Relaxed structures: BaYCuSe3

In BaYCuSe3, one Ba atom in 6 was replaced by Ca, Sr or Cs. All runs used one cell of 36 atoms, in which the atoms and the lattice relaxed.

BaYCuSe3 (Cmcm), relaxed in r2SCAN:
{"group": "Cmcm", "cell": {"a": 4.168, "b": 14.024, "c": 10.653}, "sites": [["Ba", "4c", 0, 0.2534, 0.25], ["Cu", "4c", 0, 0.4679, 0.75], ["Se", "4c", 0, 0.0681, 0.75], ["Se", "8f", 0, 0.3663, 0.5626], ["Y", "4a", 0, 0, 0]]}

Ca substituting for Ba in BaYCuSe3 (Cmcm), 1 in 6, relaxed in r2SCAN:
{"group": "Amm2", "cell": {"a": 10.642, "b": 12.43, "c": 13.904}, "sites": [["Ba", "2b", 0.5, 0, 0.0804], ["Ba", "4d", 0, 0.1685, 0.0878], ["Ba", "4e", 0.5, 0.1659, 0.5817], ["Ca", "2a", 0, 0, 0.5745], ["Cu", "2a", 0, 0, 0.8671], ["Cu", "2b", 0.5, 0, 0.8015], ["Cu", "4d", 0, 0.1692, 0.3615], ["Cu", "4e", 0.5, 0.1665, 0.3017], ["Se", "2a", 0, 0, 0.2633], ["Se", "2b", 0.5, 0, 0.4021], ["Se", "4c", 0.1875, 0, 0.9692], ["Se", "4c", 0.3119, 0, 0.7004], ["Se", "4d", 0, 0.1592, 0.7588], ["Se", "4e", 0.5, 0.1674, 0.9024], ["Se", "8f", 0.1813, 0.1624, 0.4702], ["Se", "8f", 0.3121, 0.167, 0.1996], ["Y", "4c", 0.2492, 0, 0.3337], ["Y", "8f", 0.2482, 0.1668, 0.8343]]}

Ca substituting for Ba in BaYCuSe3 (Cmcm), 1 in 6, relaxed in PBEsol:
{"group": "Amm2", "cell": {"a": 10.493, "b": 12.247, "c": 13.677}, "sites": [["Ba", "2b", 0.5, 0, 0.0805], ["Ba", "4d", 0, 0.1685, 0.0879], ["Ba", "4e", 0.5, 0.1658, 0.582], ["Ca", "2a", 0, 0, 0.5734], ["Cu", "2a", 0, 0, 0.868], ["Cu", "2b", 0.5, 0, 0.8015], ["Cu", "4d", 0, 0.1697, 0.3609], ["Cu", "4e", 0.5, 0.1665, 0.3018], ["Se", "2a", 0, 0, 0.2625], ["Se", "2b", 0.5, 0, 0.4031], ["Se", "4c", 0.1882, 0, 0.9717], ["Se", "4c", 0.3109, 0, 0.6985], ["Se", "4d", 0, 0.1587, 0.7579], ["Se", "4e", 0.5, 0.1674, 0.9033], ["Se", "8f", 0.1818, 0.1625, 0.472], ["Se", "8f", 0.3115, 0.1671, 0.1975], ["Y", "4c", 0.2494, 0, 0.3334], ["Y", "8f", 0.2481, 0.1669, 0.8347]]}

Ca substituting for Ba in BaYCuSe3 (Cmcm), 1 in 6, relaxed in HSE06:
{"group": "Amm2", "cell": {"a": 10.633, "b": 12.451, "c": 13.909}, "sites": [["Ba", "2b", 0.5, 0, 0.0817], ["Ba", "4d", 0, 0.1685, 0.0866], ["Ba", "4e", 0.5, 0.166, 0.5829], ["Ca", "2a", 0, 0, 0.5745], ["Cu", "2a", 0, 0, 0.866], ["Cu", "2b", 0.5, 0, 0.8026], ["Cu", "4d", 0, 0.1692, 0.36], ["Cu", "4e", 0.5, 0.1665, 0.3029], ["Se", "2a", 0, 0, 0.2616], ["Se", "2b", 0.5, 0, 0.404], ["Se", "4c", 0.1886, 0, 0.9688], ["Se", "4c", 0.3109, 0, 0.7006], ["Se", "4d", 0, 0.1594, 0.7571], ["Se", "4e", 0.5, 0.1674, 0.9042], ["Se", "8f", 0.1824, 0.1627, 0.4698], ["Se", "8f", 0.311, 0.167, 0.1999], ["Y", "4c", 0.2491, 0, 0.3338], ["Y", "8f", 0.2484, 0.1667, 0.8342]]}

Sr substituting for Ba in BaYCuSe3 (Cmcm), 1 in 6, relaxed in r2SCAN:
{"group": "Amm2", "cell": {"a": 10.646, "b": 12.469, "c": 13.95}, "sites": [["Ba", "2b", 0.5, 0, 0.0802], ["Ba", "4d", 0, 0.1674, 0.0871], ["Ba", "4e", 0.5, 0.1664, 0.5808], ["Cu", "2a", 0, 0, 0.8659], ["Cu", "2b", 0.5, 0, 0.801], ["Cu", "4d", 0, 0.1676, 0.3634], ["Cu", "4e", 0.5, 0.1665, 0.3015], ["Se", "2a", 0, 0, 0.2642], ["Se", "2b", 0.5, 0, 0.4019], ["Se", "4c", 0.1874, 0, 0.9679], ["Se", "4c", 0.3119, 0, 0.6997], ["Se", "4d", 0, 0.1629, 0.7615], ["Se", "4e", 0.5, 0.167, 0.9017], ["Se", "8f", 0.1842, 0.1647, 0.4688], ["Se", "8f", 0.3123, 0.1667, 0.1996], ["Sr", "2a", 0, 0, 0.5833], ["Y", "4c", 0.2494, 0, 0.3338], ["Y", "8f", 0.2491, 0.1669, 0.8338]]}

Sr substituting for Ba in BaYCuSe3 (Cmcm), 1 in 6, relaxed in PBEsol:
{"group": "Amm2", "cell": {"a": 10.498, "b": 12.287, "c": 13.719}, "sites": [["Ba", "2b", 0.5, 0, 0.0803], ["Ba", "4d", 0, 0.1674, 0.087], ["Ba", "4e", 0.5, 0.1664, 0.581], ["Cu", "2a", 0, 0, 0.8661], ["Cu", "2b", 0.5, 0, 0.8012], ["Cu", "4d", 0, 0.1677, 0.363], ["Cu", "4e", 0.5, 0.1665, 0.3016], ["Se", "2a", 0, 0, 0.2632], ["Se", "2b", 0.5, 0, 0.4029], ["Se", "4c", 0.188, 0, 0.9702], ["Se", "4c", 0.3112, 0, 0.6978], ["Se", "4d", 0, 0.1628, 0.7606], ["Se", "4e", 0.5, 0.1669, 0.9027], ["Se", "8f", 0.1847, 0.1648, 0.4707], ["Se", "8f", 0.3118, 0.1668, 0.1975], ["Sr", "2a", 0, 0, 0.5826], ["Y", "4c", 0.2495, 0, 0.3336], ["Y", "8f", 0.2491, 0.1669, 0.834]]}

Sr substituting for Ba in BaYCuSe3 (Cmcm), 1 in 6, relaxed in HSE06:
{"group": "Amm2", "cell": {"a": 10.638, "b": 12.49, "c": 13.954}, "sites": [["Ba", "2b", 0.5, 0, 0.0814], ["Ba", "4d", 0, 0.1674, 0.0859], ["Ba", "4e", 0.5, 0.1664, 0.582], ["Cu", "2a", 0, 0, 0.8647], ["Cu", "2b", 0.5, 0, 0.8022], ["Cu", "4d", 0, 0.1676, 0.3621], ["Cu", "4e", 0.5, 0.1665, 0.3027], ["Se", "2a", 0, 0, 0.2624], ["Se", "2b", 0.5, 0, 0.4037], ["Se", "4c", 0.1885, 0, 0.9676], ["Se", "4c", 0.3109, 0, 0.6999], ["Se", "4d", 0, 0.1631, 0.7599], ["Se", "4e", 0.5, 0.1669, 0.9036], ["Se", "8f", 0.1853, 0.1648, 0.4684], ["Se", "8f", 0.3113, 0.1667, 0.1999], ["Sr", "2a", 0, 0, 0.5824], ["Y", "4c", 0.2494, 0, 0.3339], ["Y", "8f", 0.2492, 0.1668, 0.8337]]}

Cs substituting for Ba in BaYCuSe3 (Cmcm), 1 in 6, relaxed in r2SCAN:
{"group": "Amm2", "cell": {"a": 10.679, "b": 12.463, "c": 14.253}, "sites": [["Ba", "2b", 0.5, 0, 0.0801], ["Ba", "4d", 0, 0.1723, 0.0859], ["Ba", "4e", 0.5, 0.1664, 0.5788], ["Cs", "2a", 0, 0, 0.5891], ["Cu", "2a", 0, 0, 0.8676], ["Cu", "2b", 0.5, 0, 0.8025], ["Cu", "4d", 0, 0.1666, 0.3673], ["Cu", "4e", 0.5, 0.1677, 0.3009], ["Se", "2a", 0, 0, 0.2656], ["Se", "2b", 0.5, 0, 0.3995], ["Se", "4c", 0.1868, 0, 0.9673], ["Se", "4c", 0.317, 0, 0.7012], ["Se", "4d", 0, 0.1693, 0.7719], ["Se", "4e", 0.5, 0.1664, 0.9014], ["Se", "8f", 0.1925, 0.1695, 0.4622], ["Se", "8f", 0.3142, 0.167, 0.1999], ["Y", "4c", 0.2494, 0, 0.3335], ["Y", "8f", 0.2506, 0.1656, 0.8327]]}

Cs substituting for Ba in BaYCuSe3 (Cmcm), 1 in 6, relaxed in PBEsol:
{"group": "Amm2", "cell": {"a": 10.519, "b": 12.271, "c": 14.021}, "sites": [["Ba", "2b", 0.5, 0, 0.0803], ["Ba", "4d", 0, 0.172, 0.0857], ["Ba", "4e", 0.5, 0.1664, 0.579], ["Cs", "2a", 0, 0, 0.5888], ["Cu", "2a", 0, 0, 0.8677], ["Cu", "2b", 0.5, 0, 0.8027], ["Cu", "4d", 0, 0.1665, 0.3669], ["Cu", "4e", 0.5, 0.1677, 0.3013], ["Se", "2a", 0, 0, 0.2642], ["Se", "2b", 0.5, 0, 0.4007], ["Se", "4c", 0.1874, 0, 0.9695], ["Se", "4c", 0.3164, 0, 0.6991], ["Se", "4d", 0, 0.1688, 0.7703], ["Se", "4e", 0.5, 0.1664, 0.9026], ["Se", "8f", 0.1929, 0.1694, 0.4642], ["Se", "8f", 0.3137, 0.1671, 0.1981], ["Y", "4c", 0.2494, 0, 0.3334], ["Y", "8f", 0.2505, 0.1655, 0.8327]]}

Cs substituting for Ba in BaYCuSe3 (Cmcm), 1 in 6, relaxed in HSE06:
{"group": "Amm2", "cell": {"a": 10.673, "b": 12.473, "c": 14.25}, "sites": [["Ba", "2b", 0.5, 0, 0.081], ["Ba", "4d", 0, 0.1722, 0.0846], ["Ba", "4e", 0.5, 0.1665, 0.5798], ["Cs", "2a", 0, 0, 0.5882], ["Cu", "2a", 0, 0, 0.8662], ["Cu", "2b", 0.5, 0, 0.8034], ["Cu", "4d", 0, 0.1659, 0.3667], ["Cu", "4e", 0.5, 0.1676, 0.302], ["Se", "2a", 0, 0, 0.2639], ["Se", "2b", 0.5, 0, 0.4013], ["Se", "4c", 0.188, 0, 0.967], ["Se", "4c", 0.3158, 0, 0.7013], ["Se", "4d", 0, 0.1697, 0.7705], ["Se", "4e", 0.5, 0.1664, 0.903], ["Se", "8f", 0.1938, 0.1696, 0.4622], ["Se", "8f", 0.313, 0.1669, 0.2], ["Y", "4c", 0.2496, 0, 0.3334], ["Y", "8f", 0.2508, 0.1657, 0.8327]]}
